Relaxed structures: CsCaHF2

In CsCaHF2, a fraction x of the F atoms was replaced by Cl. Every composition used one cell of 10 atoms with 4 of these sites, and the atoms and the lattice relaxed.

CsCaHF2 (P4/mmm), relaxed in HSE06 (our DFT code):
{"group": "P4/mmm", "cell": {"a": 4.54, "c": 4.612}, "sites": [["Ca", "1d", 0.5, 0.5, 0.5], ["Cs", "1a", 0, 0, 0], ["F", "2e", 0, 0.5, 0.5], ["H", "1c", 0.5, 0.5, 0]]}

CsCaHF2 (P4/mmm), relaxed in PBEsol (our DFT code):
{"group": "P4/mmm", "cell": {"a": 4.488, "c": 4.539}, "sites": [["Ca", "1d", 0.5, 0.5, 0.5], ["Cs", "1a", 0, 0, 0], ["F", "2e", 0, 0.5, 0.5], ["H", "1c", 0.5, 0.5, 0]]}

CsCaHF2 (P4/mmm), relaxed in vdW-DF-cx (VASP):
{"group": "P4/mmm", "cell": {"a": 4.511, "c": 4.541}, "sites": [["Ca", "1d", 0.5, 0.5, 0.5], ["Cs", "1a", 0, 0, 0], ["F", "2e", 0, 0.5, 0.5], ["H", "1c", 0.5, 0.5, 0]]}

CsCaHF2 (P4/mmm), relaxed in MS0 (VASP):
{"group": "P4/mmm", "cell": {"a": 4.56, "c": 4.583}, "sites": [["Ca", "1d", 0.5, 0.5, 0.5], ["Cs", "1a", 0, 0, 0], ["F", "2e", 0, 0.5, 0.5], ["H", "1c", 0.5, 0.5, 0]]}

CsCaHF2 (P4/mmm), relaxed in revTPSS (VASP):
{"group": "P4/mmm", "cell": {"a": 4.554, "c": 4.574}, "sites": [["Ca", "1d", 0.5, 0.5, 0.5], ["Cs", "1a", 0, 0, 0], ["F", "2e", 0, 0.5, 0.5], ["H", "1c", 0.5, 0.5, 0]]}

CsCaHF2 (P4/mmm), relaxed in HISS (our DFT code):
{"group": "P4/mmm", "cell": {"a": 4.525, "c": 4.576}, "sites": [["Ca", "1d", 0.5, 0.5, 0.5], ["Cs", "1a", 0, 0, 0], ["F", "2e", 0, 0.5, 0.5], ["H", "1c", 0.5, 0.5, 0]]}

CsCaHF2 (P4/mmm), relaxed in LDA (SIESTA):
{"group": "P4/mmm", "cell": {"a": 4.428, "c": 4.411}, "sites": [["Ca", "1d", 0.5, 0.5, 0.5], ["Cs", "1a", 0, 0, 0], ["F", "2e", 0, 0.5, 0.5], ["H", "1c", 0.5, 0.5, 0]]}

Cs2Ca2H2ClF3 (Fmmm), relaxed in PBEsol (our DFT code):
{"group": "Fmmm", "cell": {"a": 8.95, "b": 9.333, "c": 9.863}, "sites": [["Ca", "8i", 0, 0, 0.2721], ["Cl", "4a", 0, 0, 0], ["Cs", "8e", 0.25, 0.25, 0], ["F", "4b", 0, 0, 0.5], ["F", "8d", 0.25, 0, 0.25], ["H", "8c", 0, 0.25, 0.25]]}

Cs2Ca2H2ClF3 (Fmmm), relaxed in r2SCAN (our DFT code):
{"group": "Fmmm", "cell": {"a": 9.037, "b": 9.411, "c": 9.941}, "sites": [["Ca", "8i", 0, 0, 0.2721], ["Cl", "4a", 0, 0, 0], ["Cs", "8e", 0.25, 0.25, 0], ["F", "4b", 0, 0, 0.5], ["F", "8d", 0.25, 0, 0.25], ["H", "8c", 0, 0.25, 0.25]]}

Cs2Ca2H2ClF3 (Fmmm), relaxed in MS0 (VASP):
{"group": "Fmmm", "cell": {"a": 9.115, "b": 9.433, "c": 10.02}, "sites": [["Ca", "8i", 0, 0, 0.2714], ["Cl", "4a", 0, 0, 0], ["Cs", "8e", 0.25, 0.25, 0], ["F", "4b", 0, 0, 0.5], ["F", "8d", 0.25, 0, 0.25], ["H", "8c", 0, 0.25, 0.25]]}

Cs2Ca2H2ClF3 (Fmmm), relaxed in HISS (our DFT code):
{"group": "Fmmm", "cell": {"a": 9.027, "b": 9.412, "c": 9.965}, "sites": [["Ca", "8i", 0, 0, 0.2719], ["Cl", "4a", 0, 0, 0], ["Cs", "8e", 0.25, 0.25, 0], ["F", "4b", 0, 0, 0.5], ["F", "8d", 0.25, 0, 0.25], ["H", "8c", 0, 0.25, 0.25]]}

CsCaHClF (Pmmm), relaxed in HSE06 (our DFT code):
{"group": "Pmmm", "cell": {"a": 4.518, "b": 4.881, "c": 5.527}, "sites": [["Ca", "1h", 0.5, 0.5, 0.5], ["Cl", "1f", 0.5, 0.5, 0], ["Cs", "1a", 0, 0, 0], ["F", "1g", 0, 0.5, 0.5], ["H", "1d", 0.5, 0, 0.5]]}

CsCaHClF (Pmmm), relaxed in PBEsol (our DFT code):
{"group": "Pmmm", "cell": {"a": 4.472, "b": 4.809, "c": 5.429}, "sites": [["Ca", "1h", 0.5, 0.5, 0.5], ["Cl", "1f", 0.5, 0.5, 0], ["Cs", "1a", 0, 0, 0], ["F", "1g", 0, 0.5, 0.5], ["H", "1d", 0.5, 0, 0.5]]}

CsCaHClF (Pmmm), relaxed in r2SCAN (our DFT code):
{"group": "Pmmm", "cell": {"a": 4.514, "b": 4.87, "c": 5.474}, "sites": [["Ca", "1h", 0.5, 0.5, 0.5], ["Cl", "1f", 0.5, 0.5, 0], ["Cs", "1a", 0, 0, 0], ["F", "1g", 0, 0.5, 0.5], ["H", "1d", 0.5, 0, 0.5]]}

CsCaHClF (Pmmm), relaxed in vdW-DF-cx (VASP):
{"group": "Pmmm", "cell": {"a": 4.51, "b": 4.814, "c": 5.437}, "sites": [["Ca", "1h", 0.5, 0.5, 0.5], ["Cl", "1f", 0.5, 0.5, 0], ["Cs", "1a", 0, 0, 0], ["F", "1g", 0, 0.5, 0.5], ["H", "1d", 0.5, 0, 0.5]]}

CsCaHClF (Pmmm), relaxed in MS0 (VASP):
{"group": "Pmmm", "cell": {"a": 4.558, "b": 4.862, "c": 5.513}, "sites": [["Ca", "1h", 0.5, 0.5, 0.5], ["Cl", "1f", 0.5, 0.5, 0], ["Cs", "1a", 0, 0, 0], ["F", "1g", 0, 0.5, 0.5], ["H", "1d", 0.5, 0, 0.5]]}

CsCaHClF (Pmmm), relaxed in revTPSS (VASP):
{"group": "Pmmm", "cell": {"a": 4.556, "b": 4.846, "c": 5.51}, "sites": [["Ca", "1h", 0.5, 0.5, 0.5], ["Cl", "1f", 0.5, 0.5, 0], ["Cs", "1a", 0, 0, 0], ["F", "1g", 0, 0.5, 0.5], ["H", "1d", 0.5, 0, 0.5]]}

CsCaHClF (Pmmm), relaxed in HISS (our DFT code):
{"group": "Pmmm", "cell": {"a": 4.511, "b": 4.844, "c": 5.501}, "sites": [["Ca", "1h", 0.5, 0.5, 0.5], ["Cl", "1f", 0.5, 0.5, 0], ["Cs", "1a", 0, 0, 0], ["F", "1g", 0, 0.5, 0.5], ["H", "1d", 0.5, 0, 0.5]]}

CsCaHClF (Pmmm), relaxed in LDA (SIESTA):
{"group": "Pmmm", "cell": {"a": 4.427, "b": 4.713, "c": 5.331}, "sites": [["Ca", "1h", 0.5, 0.5, 0.5], ["Cl", "1f", 0.5, 0.5, 0], ["Cs", "1a", 0, 0, 0], ["F", "1g", 0, 0.5, 0.5], ["H", "1d", 0.5, 0, 0.5]]}

Cs2Ca2H2Cl3F (Fmmm), relaxed in PBEsol (our DFT code):
{"group": "Fmmm", "cell": {"a": 9.107, "b": 9.969, "c": 10.847}, "sites": [["Ca", "8h", 0, 0.2251, 0], ["Cl", "4b", 0, 0, 0.5], ["Cl", "8c", 0, 0.25, 0.25], ["Cs", "8d", 0.25, 0, 0.25], ["F", "4a", 0, 0, 0], ["H", "8e", 0.25, 0.25, 0]]}

Cs2Ca2H2Cl3F (Fmmm), relaxed in r2SCAN (our DFT code):
{"group": "Fmmm", "cell": {"a": 9.2, "b": 10.093, "c": 10.967}, "sites": [["Ca", "8h", 0, 0.2251, 0], ["Cl", "4b", 0, 0, 0.5], ["Cl", "8c", 0, 0.25, 0.25], ["Cs", "8d", 0.25, 0, 0.25], ["F", "4a", 0, 0, 0], ["H", "8e", 0.25, 0.25, 0]]}

Cs2Ca2H2Cl3F (Fmmm), relaxed in MS0 (VASP):
{"group": "Fmmm", "cell": {"a": 9.226, "b": 10.159, "c": 11.053}, "sites": [["Ca", "8h", 0, 0.226, 0], ["Cl", "4b", 0, 0, 0.5], ["Cl", "8c", 0, 0.25, 0.25], ["Cs", "8d", 0.25, 0, 0.25], ["F", "4a", 0, 0, 0], ["H", "8e", 0.25, 0.25, 0]]}

Cs2Ca2H2Cl3F (Fmmm), relaxed in HISS (our DFT code):
{"group": "Fmmm", "cell": {"a": 9.151, "b": 10.082, "c": 11.006}, "sites": [["Ca", "8h", 0, 0.2253, 0], ["Cl", "4b", 0, 0, 0.5], ["Cl", "8c", 0, 0.25, 0.25], ["Cs", "8d", 0.25, 0, 0.25], ["F", "4a", 0, 0, 0], ["H", "8e", 0.25, 0.25, 0]]}

CsCaHCl2 (P4/mmm), relaxed in HSE06 (our DFT code):
{"group": "P4/mmm", "cell": {"a": 5.558, "c": 4.508}, "sites": [["Ca", "1d", 0.5, 0.5, 0.5], ["Cl", "2e", 0, 0.5, 0.5], ["Cs", "1a", 0, 0, 0], ["H", "1c", 0.5, 0.5, 0]]}

CsCaHCl2 (P4/mmm), relaxed in PBEsol (our DFT code):
{"group": "P4/mmm", "cell": {"a": 5.454, "c": 4.456}, "sites": [["Ca", "1d", 0.5, 0.5, 0.5], ["Cl", "2e", 0, 0.5, 0.5], ["Cs", "1a", 0, 0, 0], ["H", "1c", 0.5, 0.5, 0]]}

CsCaHCl2 (P4/mmm), relaxed in r2SCAN (our DFT code):
{"group": "P4/mmm", "cell": {"a": 5.528, "c": 4.495}, "sites": [["Ca", "1d", 0.5, 0.5, 0.5], ["Cl", "2e", 0, 0.5, 0.5], ["Cs", "1a", 0, 0, 0], ["H", "1c", 0.5, 0.5, 0]]}

CsCaHCl2 (P4/mmm), relaxed in vdW-DF-cx (VASP):
{"group": "P4/mmm", "cell": {"a": 5.48, "c": 4.462}, "sites": [["Ca", "1d", 0.5, 0.5, 0.5], ["Cl", "2e", 0, 0.5, 0.5], ["Cs", "1a", 0, 0, 0], ["H", "1c", 0.5, 0.5, 0]]}

CsCaHCl2 (P4/mmm), relaxed in MS0 (VASP):
{"group": "P4/mmm", "cell": {"a": 5.563, "c": 4.515}, "sites": [["Ca", "1d", 0.5, 0.5, 0.5], ["Cl", "2e", 0, 0.5, 0.5], ["Cs", "1a", 0, 0, 0], ["H", "1c", 0.5, 0.5, 0]]}

CsCaHCl2 (P4/mmm), relaxed in revTPSS (VASP):
{"group": "P4/mmm", "cell": {"a": 5.554, "c": 4.502}, "sites": [["Ca", "1d", 0.5, 0.5, 0.5], ["Cl", "2e", 0, 0.5, 0.5], ["Cs", "1a", 0, 0, 0], ["H", "1c", 0.5, 0.5, 0]]}

CsCaHCl2 (P4/mmm), relaxed in HISS (our DFT code):
{"group": "P4/mmm", "cell": {"a": 5.531, "c": 4.472}, "sites": [["Ca", "1d", 0.5, 0.5, 0.5], ["Cl", "2e", 0, 0.5, 0.5], ["Cs", "1a", 0, 0, 0], ["H", "1c", 0.5, 0.5, 0]]}
